Computed properties of FeIr4In3 (P4/mmm)

This crystal was modelled from FeIr4Al3 (P4/mmm) by replacing Al by In.

The geometry is from r2SCAN (our DFT code, 500 eV cutoff) under symmetry constraints. Values from the hybrid HSE06 (our DFT code), PBEsol (our DFT code) and the machine-learned potential MACE-MPA-0 follow a separate relaxation.

Computing times, on virtual CPUs of a shared AMD EPYC server
Method | k-points | One run
r2SCAN (our DFT code) | 8×8×6 | 1.9 min on 1 CPU
r2SCAN (VASP) | 8×8×6 | not given
PBEsol (our DFT code) | 8×8×6 | 66 s on 1 CPU
r2SCAN+SOC (VASP) | 8×8×6 | not given
r2SCAN-L (VASP) | 8×8×6 | not given
r2SCAN+rVV10 (our DFT code) | 8×8×6 | 60 s on 1 CPU
HSE06 (our DFT code) | 7×7×5 | 52 s on 8 CPUs
MACE-MPA-0 | n/a | under 1 s on 1 CPU
PBEsol+DMFT (w2dynamics) | 10×10×6 | not given
One run is the wall time to compute the 8-atom cell from scratch, at fixed geometry with those k-points, plus any analysis of its bands, orbitals and charges, which differs between methods. DMFT's k-points and times are for primitive cells, which can have fewer atoms, and one run covers its bands and all the iterations of its loop.

r2SCAN: This metal's shear constants change too much with the k-mesh or smearing to give. HSE06 tends to make a metal's bands too wide and its moments too large, so a GGA is often nearer to measurement. The density of states is a broadened average over interpolated bands, and can be 20% or more from the value at the Fermi level itself. Bulk FeIr4In3 was computed with parallel spins. At its relaxed geometry under PBEsol, the lower of two antiparallel starts ends within 15 meV per magnetic atom, so the true order is left open.

Property | Method and value
Formation energy (eV/atom) | r2SCAN gives −0.109, HSE06 gives −0.225, PBEsol gives 0.024, MACE-MPA-0 gives 0.007
Spin moment per atom (μB) | r2SCAN gives 0.55, HSE06 gives 0.59, PBEsol gives 0.51
Volume per atom (Å³) | r2SCAN gives 15.98, HSE06 gives 15.92, PBEsol gives 15.72, MACE-MPA-0 gives 16.33
Bulk modulus (GPa) | r2SCAN gives 209, HSE06 gives 212, PBEsol gives 214, MACE-MPA-0 gives 193
Density of states at E_F (states/eV per atom) | r2SCAN gives 0.35, HSE06 gives 0.28, PBEsol gives 0.46
Shear modulus (GPa) | PBEsol gives 73, MACE-MPA-0 gives 51

It has no band gap in r2SCAN. It has none in HSE06 either. Dynamical mean-field theory (PBEsol+DMFT in w2dynamics; U = 6.6 eV and J = 0.82 eV on Fe d) describes the paramagnet at 600 K. Such results depend on U and J. The paramagnet is a bad metal, in which d electrons of Fe scatter too strongly to form quasiparticles, so it has no mass enhancement. It has unscreened d moments of up to 2.9 μB.

At 0 K, PBEsol finds no imaginary vibration at the zone centre.

The crystal is tetragonal (P4/mmm). Its primitive cell in POSCAR format:
FeIr4In3
1.0
4.2758 0 0
0 4.2758 0
0 0 6.9934
In Fe Ir
3 1 4
Direct
0 0 0.5
0.5 0.5 0
0.5 0.5 0.5
0 0 0
0 0.5 0.2377
0 0.5 0.7623
0.5 0 0.2377
0.5 0 0.7623